Relaxed structures: YSc2N3

Biaxial strain was applied to YSc2N3 in the (10-10) plane. Positive strain is tensile. Indices refer to the conventional cell of the ordered crystal (P-3m1). On the cubic axes of the simpler crystal in which Sc and Y aren't told apart, (10-10) is of the type {211}. The atoms and the rest of the lattice relaxed, so that the only stress is the imposed one.

YSc2N3 (P-3m1), -2% biaxial strain in the (10-10) plane, relaxed in PBEsol (VASP):
{"group": "C2/m", "cell": {"a": 5.7, "b": 3.191, "c": 7.815, "beta": 90.01}, "sites": [["N", "2a", 0, 0, 0], ["N", "4i", 0.1688, 0.5, 0.6806], ["Sc", "4i", 0.1659, 0.5, 0.1593], ["Y", "2c", 0, 0, 0.5]]}

YSc2N3 (P-3m1), -1% biaxial strain in the (10-10) plane, relaxed in PBEsol (VASP):
{"group": "C2/m", "cell": {"a": 5.669, "b": 3.224, "c": 7.894, "beta": 90.02}, "sites": [["N", "2a", 0, 0, 0], ["N", "4i", 0.1677, 0.5, 0.6804], ["Sc", "4i", 0.1663, 0.5, 0.1595], ["Y", "2c", 0, 0, 0.5]]}

YSc2N3 (P-3m1), +1% biaxial strain in the (10-10) plane, relaxed in PBEsol (VASP):
{"group": "C2/m", "cell": {"a": 5.612, "b": 3.289, "c": 8.054, "beta": 90.04}, "sites": [["N", "2a", 0, 0, 0], ["N", "4i", 0.1655, 0.5, 0.3201], ["Sc", "4i", 0.1671, 0.5, 0.8403], ["Y", "2c", 0, 0, 0.5]]}

YSc2N3 (P-3m1), +2% biaxial strain in the (10-10) plane, relaxed in PBEsol (VASP):
{"group": "C2/m", "cell": {"a": 5.585, "b": 3.322, "c": 8.134, "beta": 90.11}, "sites": [["N", "2a", 0, 0, 0], ["N", "4i", 0.1644, 0.5, 0.3204], ["Sc", "4i", 0.1675, 0.5, 0.8401], ["Y", "2c", 0, 0, 0.5]]}

YSc2N3 (P-3m1), +2% biaxial strain in the (10-10) plane, other dimensions held, relaxed in PBEsol (VASP):
{"group": "C2/m", "cell": {"a": 5.641, "b": 3.322, "c": 8.134, "beta": 90.0}, "sites": [["N", "2a", 0, 0, 0], ["N", "4i", 0.1652, 0.5, 0.6795], ["Sc", "4i", 0.1672, 0.5, 0.1599], ["Y", "2c", 0, 0, 0.5]]}
